Crystal record: CrFe4Cu (F-43m)

CrFe4Cu was built from NbFe4Pd (F-43m) by replacing Nb by Zr, then replacing Zr by Cr, then replacing Pd by Cu.

Method
The DFT code relaxed the cell in r2SCAN, with the DFT code's soft PAW datasets, plane waves to 500 eV, Gaussian smearing of 0.1 eV. A copy was also relaxed with the hybrid HSEsol and the machine-learned potential PET-OMat-S.

Computing times, on virtual CPUs of a shared AMD EPYC server
Method | k-points | One run
r2SCAN | 10×10×10 | 95 s on 1 CPU
r2SCAN+rVV10 | 10×10×10 | 74 s on 1 CPU
HSEsol | 8×8×8 | 62 s on 12 CPUs
PET-OMat-S | n/a | under 1 s on 1 CPU
PBEsol+DMFT (w2dynamics) | 16×16×16 | not given
One run is the wall time to compute the 6-atom cell from scratch, at fixed geometry with those k-points, plus any analysis of its bands, orbitals and charges, which differs between methods. DMFT's k-points and times are for primitive cells, which can have fewer atoms, and one run covers its bands and all the iterations of its loop.

r2SCAN tends to overstate a metal's moments. HSEsol tends to make a metal's bands too wide and its moments too large, so a GGA is often nearer to measurement. HSEsol is HSE06's screened hybrid on PBEsol in place of PBE. The density of states is a broadened average over interpolated bands, and can be 20% or more from the value at the Fermi level itself. The spins were started parallel, and another order may lie lower.

Structure
The crystal is cubic (F-43m). Its primitive cell in JSON:
{"lattice_angstrom": [[0.0, 3.3962, 3.3962], [3.3962, 0.0, 3.3962], [3.3962, 3.3962, 0.0]], "species": ["Fe", "Fe", "Fe", "Fe", "Cr", "Cu"], "fractional": [[0.3744, 0.8769, 0.3744], [0.3744, 0.3744, 0.8769], [0.3744, 0.3744, 0.3744], [0.8769, 0.3744, 0.3744], [0.0, 0.0, 0.0], [0.75, 0.75, 0.75]]}

Properties
Property | r2SCAN | HSEsol | PET-OMat-S
Formation energy (eV/atom) | 0.436 | n/a | 0.174
Spin moment per atom (μB) | 2.42 | 2.66 | n/a
Volume per atom (Å³) | 13.06 | 13.49 | 12.06
Bulk modulus (GPa) | n/a | n/a | 131
Density of states at E_F (states/eV per atom) | 0.77 | 0.53 | n/a
Highest phonon at Γ (cm⁻¹) | 397 | n/a | 403

It has no band gap in r2SCAN, and the states at the Fermi level are mainly Fe d and Cr d. It has none in HSEsol either. Dynamical mean-field theory (PBEsol+DMFT in w2dynamics; U = 4.5 eV and J = 0.7 eV on Cr d; U = 6.6 eV and J = 0.82 eV on Fe d) describes the paramagnet at 600 K. Such results depend on U and J. The paramagnet is a metal whose carriers scatter off the localised d electrons of Cr, so no mass enhancement is given. It has unscreened d moments of up to 3.9 μB.

Stability
At 0 K, r2SCAN finds no imaginary vibration at the zone centre. In r2SCAN it is unstable against its elements.